Relaxed structures: PdPtTe2

The amount of As in PdPtTe2 was varied, by putting it in place of one Te atom (next to 3 Pt) in cells of 28, 16 and 8 atoms. In each cell the atoms and the lattice relaxed.

As substituting for Te (next to 3 Pt) in PdPtTe2 (R3m), 7.14% As, relaxed in rev-vdW-DF2 (VASP):
{"group": "R3", "cell": {"a": 10.546, "c": 19.816}, "sites": [["As", "3a", 0, 0, 0.9077], ["Pd", "3a", 0, 0, 0.369], ["Pd", "9b", 0.0452, 0.2408, 0.0355], ["Pd", "9b", 0.1391, 0.7107, 0.3691], ["Pt", "3a", 0, 0, 0.6312], ["Pt", "9b", 0.0521, 0.2389, 0.2966], ["Pt", "9b", 0.1487, 0.7104, 0.6287], ["Te", "3a", 0, 0, 0.095], ["Te", "9b", 0.0429, 0.2321, 0.7672], ["Te", "9b", 0.0508, 0.2408, 0.5687], ["Te", "9b", 0.1435, 0.7149, 0.0994], ["Te", "9b", 0.1445, 0.7196, 0.9005]]}

As substituting for Te (next to 3 Pt) in PdPtTe2 (R3m), 12.5% As, relaxed in rev-vdW-DF2 (VASP):
{"group": "R3m", "cell": {"a": 7.939, "c": 19.837}, "sites": [["As", "3a", 0, 0, 0.089], ["Pd", "3a", 0, 0, 0.6305], ["Pd", "9b", 0.0012, 0.5006, 0.6314], ["Pt", "3a", 0, 0, 0.37], ["Pt", "9b", 0.1699, 0.3397, 0.7051], ["Te", "3a", 0, 0, 0.9004], ["Te", "9b", 0.0034, 0.5017, 0.9], ["Te", "9b", 0.1669, 0.3337, 0.4335]]}

As substituting for Te (next to 3 Pt) in PdPtTe2 (R3m), 25% As, relaxed in rev-vdW-DF2 (VASP) (doubtful):
8
Lattice="-3.9401 0 0 -1.9701 3.4122 0 0 -2.2748 -13.0849" pbc="T T T"
Pd -3.94 0 -12.491
Te -1.97 1.137 -11.18
Te -1.97 -1.137 -8.497
Pt -3.94 0 -7.217
Pd -1.97 1.137 -5.759
Te -3.94 2.275 -4.45
As -3.94 0 -1.834
Pt -1.97 1.137 -0.911
